Relaxed structures: Cs3Sb2Br9

In Cs3Sb2Br9, every Br atom was replaced by Cl or I. Each began in the structure of Cs3Sb2Br9, and the atoms and the lattice relaxed within its symmetry.

Cs3Sb2Cl9 (P-3m1), relaxed in PBE (VASP):
{"group": "P-3m1", "cell": {"a": 7.81, "c": 9.494}, "sites": [["Cl", "3e", 0, 0.5, 0], ["Cl", "6i", 0.1782, 0.3564, 0.6704], ["Cs", "1a", 0, 0, 0], ["Cs", "2d", "1/3", "2/3", 0.3337], ["Sb", "2d", "1/3", "2/3", 0.819]]}

Cs3Sb2Cl9 (P-3m1), held on the lattice of Cs3Sb2Br9, relaxed in PBE (VASP):
{"group": "P-3m1", "cell": {"a": 8.142, "c": 9.948}, "sites": [["Cl", "3e", 0, 0.5, 0], ["Cl", "6i", 0.1855, 0.371, 0.6867], ["Cs", "1a", 0, 0, 0], ["Cs", "2d", "1/3", "2/3", 0.3181], ["Sb", "2d", "1/3", "2/3", 0.8296]]}
